Relaxed structures from a DFT study of interstitial N in MgO (Fm-3m)

They can include metastable forms and reference structures, such as a clean host or a free molecule. Learned potentials proposed many of the starting structures, and made any amorphous part.

A periodic cell (Mg39NO39, charge -1), relaxed in DD-RSH-CAM:
79
Lattice="-6.306 4.204 6.306 -6.306 -6.306 4.204 6.306 4.204 6.306" pbc="T T T"
O -2.126 -2.094 2.093
Mg -2.128 -0.019 2.123
O -0.079 -0.037 2.103
Mg -4.283 -4.188 4.018
Mg -2.113 -2.157 4.218
O -4.235 -2.099 4.186
Mg -4.21 -0.014 4.226
O -2.131 -0.011 4.221
Mg -0.015 0.029 4.207
O -4.215 2.09 4.214
Mg -2.14 2.116 4.257
O -0.116 2.117 4.311
Mg 2.077 2.119 4.36
Mg -6.469 -4.193 6.325
O -2.085 -2.095 6.332
O -6.412 -2.026 6.311
Mg -6.312 0.006 6.315
O -4.212 -0.007 6.314
Mg -2.129 -0.009 6.31
O -0.025 0.009 6.324
O -6.317 2.102 6.315
Mg -4.217 2.123 6.335
O -2.144 2.11 6.342
Mg -0.06 2.123 6.335
O 2.087 2.115 6.348
O 0.006 4.212 6.336
Mg 6.289 4.207 6.317
Mg -4.251 -2.151 6.352
N -4.588 -4.118 6.682
O -8.439 -2.096 8.404
Mg -6.322 -2.108 8.419
Mg -2.129 -2.096 8.423
Mg -8.371 0.006 8.385
O -6.272 0.021 8.379
Mg -4.213 0.015 8.411
O -2.122 0.015 8.414
Mg -0.051 0.008 8.393
Mg -6.312 2.119 8.422
O -4.218 2.131 8.425
Mg -2.128 2.129 8.422
O -0.008 2.096 8.418
Mg 2.088 2.117 8.405
Mg 0.007 4.187 8.426
O 2.091 4.206 8.419
Mg -4.236 4.328 8.437
O -4.211 -2.022 8.509
O -2.03 4.162 8.459
O -8.239 0.012 10.346
O -10.561 -2.145 10.44
Mg -4.218 -2.071 10.535
O -2.118 -2.092 10.523
Mg -8.44 -2.025 10.544
Mg -6.279 0.009 10.476
O -4.211 0.03 10.534
Mg -2.133 0.01 10.504
O -0.047 0.004 10.483
O -6.299 2.123 10.526
Mg -4.217 2.128 10.518
O -2.121 2.1 10.525
Mg -0.025 2.11 10.534
Mg -2.112 4.207 10.525
O 0.004 4.213 10.527
O -2.075 6.313 10.548
O -4.206 4.174 10.584
Mg 0.018 6.31 10.552
O -9.896 -0.185 12.002
O -6.259 0.011 12.636
Mg -4.21 0.006 12.629
O -2.152 0.001 12.623
Mg -6.301 2.131 12.614
O -4.217 2.105 12.636
Mg -2.134 2.131 12.624
Mg -4.223 4.204 12.627
O -2.125 4.231 12.624
Mg -2.098 6.316 12.633
Mg -8.215 0.018 12.686
O -6.325 2.109 14.713
Mg -4.218 2.086 14.712
O -4.23 4.209 14.673

A periodic cell (Mg39NO39, charge -2, net moment 1 μB), relaxed in DD-RSH-CAM:
79
Lattice="-6.306 4.204 6.306 -6.306 -6.306 4.204 6.306 4.204 6.306" pbc="T T T"
O -2.127 -2.128 2.13
Mg -2.133 -0.086 2.137
O 0.006 -0.06 2.128
Mg -4.198 -4.251 4.199
O -4.22 -2.138 4.23
Mg -2.133 -2.132 4.239
Mg -4.231 -0.034 4.231
Mg -0.04 -0.014 4.233
Mg 2.068 2.095 4.23
O -2.12 -0.102 4.302
O -4.3 2.07 4.288
Mg -2.135 2.072 4.287
O -0.004 2.09 4.27
O -4.224 -4.228 6.334
Mg -4.197 -2.1 6.349
O -2.122 -2.146 6.342
Mg -6.306 0.006 6.343
O -4.162 0.036 6.334
Mg -2.123 -0.031 6.344
O -0.031 -0.028 6.336
O -6.354 2.075 6.328
Mg -4.229 2.078 6.327
O -2.099 2.08 6.334
Mg -0.012 2.078 6.334
O 2.08 2.075 6.334
O -4.165 4.125 6.322
O 4.187 4.13 6.313
Mg -6.298 4.158 6.302
Mg -2.115 4.192 6.316
O -0.021 4.183 6.322
Mg -6.337 -4.275 6.375
Mg 2.081 4.171 6.353
O -6.069 -1.867 6.557
Mg -6.3 -2.093 8.445
Mg -2.115 -2.14 8.442
Mg -0.002 -0.052 8.401
Mg -8.421 -0.014 8.414
Mg -4.238 -0.022 8.423
O -2.13 -0.04 8.425
Mg -6.328 2.086 8.434
O -4.283 2.077 8.37
Mg -2.149 2.096 8.394
O -0.039 2.059 8.413
Mg 2.05 2.051 8.446
Mg -0.042 4.15 8.439
O 2.004 4.098 8.435
Mg -4.214 4.175 8.423
O -2.116 4.255 8.352
O -8.43 -2.091 8.462
O -4.167 -2.131 8.497
O -6.344 0.042 8.489
O 0.237 -0.259 10.273
O -2.356 2.346 10.26
Mg -2.179 -0.087 10.531
O -8.428 -0.002 10.523
Mg -6.328 -0.015 10.531
O -4.263 -0.028 10.509
O -6.334 2.086 10.547
Mg -4.242 2.109 10.498
O -4.29 4.248 10.533
Mg -2.148 4.211 10.499
O -0.032 4.186 10.53
O -2.13 6.269 10.523
Mg -0.033 6.266 10.529
Mg -0.085 2.024 10.583
O -1.175 0.941 11.665
Mg -8.441 -0.021 12.621
O -6.344 -0.034 12.618
Mg -4.29 -0.037 12.645
Mg -6.328 2.071 12.629
O -4.263 2.107 12.626
Mg -4.225 4.186 12.615
O -2.126 4.194 12.623
Mg -2.134 6.272 12.633
Mg -2.178 2.081 12.686
N -2.348 -0.249 12.859
O -6.343 2.012 14.67
Mg -4.24 2.072 14.739
O -4.162 4.18 14.664

A periodic cell (Mg39NO39, charge -3), relaxed in DD-RSH-CAM:
79
Lattice="-6.306 4.204 6.306 -6.306 -6.306 4.204 6.306 4.204 6.306" pbc="T T T"
O -2.133 -2.135 2.126
O -0.013 -0.099 2.14
Mg -2.119 -0.008 2.131
Mg -4.212 -4.294 4.218
O -4.18 -2.117 4.209
Mg -2.136 -2.132 4.241
Mg -4.167 0.02 4.225
Mg -0.062 0.023 4.22
Mg -2.125 2.09 4.213
Mg 2.029 2.097 4.229
O -2.117 -0.094 4.31
O -4.296 2.065 4.292
O -0.022 2.093 4.316
Mg -6.428 -4.138 6.226
O -4.233 -4.223 6.329
O -4.164 0.012 6.333
O -6.366 2.028 6.319
Mg -4.224 2.053 6.334
Mg -0.025 2.058 6.349
O 2.08 2.061 6.344
Mg -6.319 4.058 6.331
O -4.147 4.074 6.343
O 4.188 4.091 6.324
Mg -2.138 4.158 6.337
Mg -4.213 -2.112 6.391
O -2.139 -2.148 6.357
Mg -6.319 -0.036 6.373
Mg -2.119 -0.029 6.362
O -0.043 -0.037 6.364
O -2.106 2.059 6.353
O -0.031 4.179 6.354
Mg 2.117 4.188 6.361
O -6.058 -1.878 6.731
Mg -8.428 -0.055 8.416
Mg -0.012 -0.081 8.442
O -2.124 -0.033 8.449
O -4.339 2.046 8.351
Mg -6.362 2.066 8.437
Mg -2.187 2.077 8.437
O -0.013 2.079 8.394
Mg 2.117 2.051 8.392
O 2.01 4.099 8.435
Mg -4.262 4.161 8.441
O -2.123 4.239 8.375
Mg -0.039 4.202 8.396
O -8.445 -2.098 8.499
Mg -6.331 -2.121 8.54
O -4.139 -2.138 8.539
Mg -2.113 -2.138 8.48
O -6.371 0.047 8.53
Mg -4.245 -0.033 8.46
O 0.256 -0.443 10.28
Mg 0.185 2.264 10.347
O -2.576 2.359 10.263
O -8.448 -0.014 10.547
Mg -6.352 -0.02 10.549
O -4.302 -0.04 10.521
Mg -4.366 2.082 10.526
Mg -2.192 4.183 10.512
O -0.006 4.21 10.506
O -4.349 4.278 10.545
O -2.145 6.245 10.523
Mg -0.037 6.252 10.519
Mg -2.077 0.041 10.628
O -6.377 2.083 10.567
O -0.866 1.275 11.316
Mg -2.079 1.982 12.544
Mg -8.462 -0.027 12.638
O -6.348 -0.042 12.618
Mg -4.212 -0.026 12.644
Mg -6.35 2.062 12.649
O -4.306 2.1 12.643
Mg -4.231 4.15 12.616
O -2.125 4.174 12.618
Mg -2.14 6.25 12.623
N -2.248 -0.147 12.758
O -6.356 1.967 14.661
Mg -4.231 2.056 14.737
O -4.168 4.178 14.675

A periodic cell (Mg39NO39, net moment 1 μB), relaxed in HSE06:
79
Lattice="-6.306 4.204 6.306 -6.306 -6.306 4.204 6.306 4.204 6.306" pbc="T T T"
O -2.121 -2.087 2.114
Mg -2.129 -0.006 2.117
O -0.02 0.009 2.104
Mg -4.228 -4.207 4.05
O -4.218 -2.108 4.231
Mg -2.115 -2.106 4.223
Mg -4.214 0.01 4.205
O -2.121 0.001 4.213
Mg -0.012 0.039 4.206
O -4.221 2.098 4.206
Mg -2.138 2.116 4.245
O -0.086 2.124 4.287
Mg 2.09 2.164 4.38
O -4.231 4.147 6.242
Mg -6.514 -4.176 6.308
O -2.12 -2.097 6.323
O -6.388 -2.019 6.323
Mg -6.34 0.031 6.314
O -4.213 0.034 6.312
Mg -2.105 0.017 6.31
O -0.013 0.014 6.316
O -6.322 2.114 6.317
Mg -4.217 2.102 6.305
O -2.125 2.105 6.335
Mg -0.036 2.123 6.337
Mg -4.241 -1.964 6.365
O 2.095 2.128 6.356
N -4.612 -3.952 6.658
O -8.431 -2.087 8.412
Mg -6.328 -2.087 8.423
Mg -2.123 -2.085 8.423
Mg -8.399 0.013 8.397
O -6.307 0.031 8.402
Mg -4.219 0.035 8.434
O -2.112 0.016 8.412
Mg -0.028 0.007 8.404
Mg -6.335 2.116 8.425
O -4.219 2.098 8.426
Mg -2.093 2.102 8.426
O 0.007 2.092 8.431
Mg 2.09 2.119 8.417
Mg -4.209 4.094 8.395
O -2.041 4.147 8.425
Mg 0.009 4.188 8.421
O 2.092 4.208 8.425
O -4.216 -2.006 8.5
O -8.337 0.02 10.437
Mg -8.419 -2.079 10.522
O -6.311 -2.084 10.531
Mg -4.222 -2.055 10.548
O -2.115 -2.083 10.528
Mg -0.011 -2.091 10.516
Mg -6.298 0.017 10.492
O -4.217 0.035 10.533
Mg -2.135 0.017 10.501
O -0.025 0.006 10.505
O -6.313 2.129 10.524
Mg -4.22 2.12 10.536
O -2.121 2.112 10.526
Mg -0.013 2.112 10.541
O -4.216 4.232 10.507
Mg -2.115 4.222 10.506
O -0.003 4.221 10.522
O -2.105 6.327 10.521
Mg 0.003 6.319 10.536
O -10.035 -0.343 12.176
Mg -8.23 0.011 12.632
O -6.269 0.022 12.624
Mg -4.219 0.016 12.625
O -2.168 0.011 12.618
Mg -6.308 2.138 12.618
O -4.224 2.129 12.621
Mg -2.142 2.148 12.626
Mg -4.223 4.221 12.622
O -2.134 4.244 12.612
Mg -2.101 6.33 12.637
O -6.324 2.114 14.712
Mg -4.214 2.09 14.703
O -4.221 4.213 14.687
